Relaxed structures: BaMg2S3

In BaMg2S3, every Mg atom was replaced by Ca or Sr. Each began in the structure of BaMg2S3, and the atoms and the lattice relaxed within its symmetry.

BaMg2S3 (Immm), relaxed in MS1 (VASP):
{"group": "Immm", "cell": {"a": 4.115, "b": 5.225, "c": 13.001}, "sites": [["Ba", "2a", 0, 0, 0], ["Mg", "4i", 0, 0, 0.31], ["S", "2c", 0, 0, 0.5], ["S", "4j", 0, 0.5, 0.2996]]}

BaCa2S3 (Immm), unstable to distortion according to a learned potential, relaxed in r2SCAN (VASP):
{"group": "Immm", "cell": {"a": 4.19, "b": 5.539, "c": 14.308}, "sites": [["Ba", "2a", 0, 0, 0], ["Ca", "4i", 0, 0, 0.311], ["S", "2c", 0, 0, 0.5], ["S", "4j", 0, 0.5, 0.3163]]}

BaCa2S3 (Immm), unstable to distortion according to a learned potential, relaxed in MS1 (VASP):
{"group": "Immm", "cell": {"a": 4.22, "b": 5.572, "c": 14.393}, "sites": [["Ba", "2a", 0, 0, 0], ["Ca", "4i", 0, 0, 0.3113], ["S", "2c", 0, 0, 0.5], ["S", "4j", 0, 0.5, 0.3163]]}

BaSr2S3 (Immm), unstable to distortion according to a learned potential, relaxed in r2SCAN (VASP):
{"group": "Immm", "cell": {"a": 4.267, "b": 5.834, "c": 14.969}, "sites": [["Ba", "2a", 0, 0, 0], ["S", "2c", 0, 0, 0.5], ["S", "4j", 0, 0.5, 0.3237], ["Sr", "4i", 0, 0, 0.3117]]}

BaSr2S3 (Immm), unstable to distortion according to a learned potential, relaxed in MS1 (VASP):
{"group": "Immm", "cell": {"a": 4.302, "b": 5.868, "c": 14.993}, "sites": [["Ba", "2a", 0, 0, 0], ["S", "2c", 0, 0, 0.5], ["S", "4j", 0, 0.5, 0.3234], ["Sr", "4i", 0, 0, 0.3117]]}
